Orthorhombic BaSrRh2Co2Sn4 from first principles

BaSrRh2Co2Sn4 was built from BaRhIrSn2 (P4/nmm) by replacing Ir by Co, then replacing 50% of the Ba by Sr in an ordered pattern.

Our DFT code relaxed the cell in r2SCAN, with our DFT code's soft PAW datasets, plane waves to 500 eV, Gaussian smearing of 0.1 eV. A copy was also relaxed with the hybrid HSE06 (our DFT code) and PBEsol (our DFT code).

Computing times, on virtual CPUs of a shared AMD EPYC server
Method | k-points | One run
r2SCAN (our DFT code) | 5×5×5 | 2.4 min on 2 CPUs
r2SCAN (VASP) | 5×5×5 | not given
PBEsol (our DFT code) | 5×5×5 | 81 s on 2 CPUs
r2SCAN+rVV10 (our DFT code) | 5×5×5 | 76 s on 2 CPUs
HISS (our DFT code) | 5×5×5 | 1.6 min on 16 CPUs
HSE06 (our DFT code) | 5×5×5 | 72 s on 16 CPUs
One run is the wall time to compute the 20-atom cell from scratch, at fixed geometry with those k-points, plus any analysis of its bands, orbitals and charges, which differs between methods.

The properties listed below are for a state with no moment on Co. HSE06 tends to make a metal's bands too wide and its moments too large, so a GGA is often nearer to measurement. The density of states is a broadened average over interpolated bands, and can be 20% or more from the value at the Fermi level itself.

The crystal is orthorhombic (Imma). Its primitive cell in POSCAR format:
BaSrRh2Co2Sn4
1.0
-4.5593 4.5593 0
-4.5466 -4.5466 0
4.5529 -0.0063 10.4792
Rh Sn Sr Ba Co
4 8 2 2 4
Direct
0.9929 0 0
0.5071 0.5 0
0.9929 0.5 0
0.5071 0 0
0.25 0.2444 0.5
0.75 0.7556 0.5
0.25 0.7556 0.5
0.75 0.2444 0.5
0.1865 0.1865 0.873
0.6827 0.6827 0.8653
0.3135 0.8135 0.127
0.8173 0.3173 0.1347
0.8726 0.8726 0.2451
0.6274 0.1274 0.7549
0.3737 0.3737 0.2474
0.1263 0.6263 0.7526
0.0631 0.0631 0.6262
0.5597 0.5597 0.6195
0.4369 0.9369 0.3738
0.9403 0.4403 0.3805

At 0 K, PBEsol finds no imaginary vibration at the zone centre.

Property | Method and value
Formation energy (eV/atom) | r2SCAN gives −0.346, HSE06 gives −0.301, PBEsol gives −0.403
Volume per atom (Å³) | r2SCAN gives 21.72, HSE06 gives 21.43, PBEsol gives 21.13
Density of states within 0.4 eV of E_F (states/eV per atom) | r2SCAN gives 0.78, HSE06 gives 0.52, PBEsol gives 0.80

It has no band gap in r2SCAN. It has none in HISS or HSE06 either.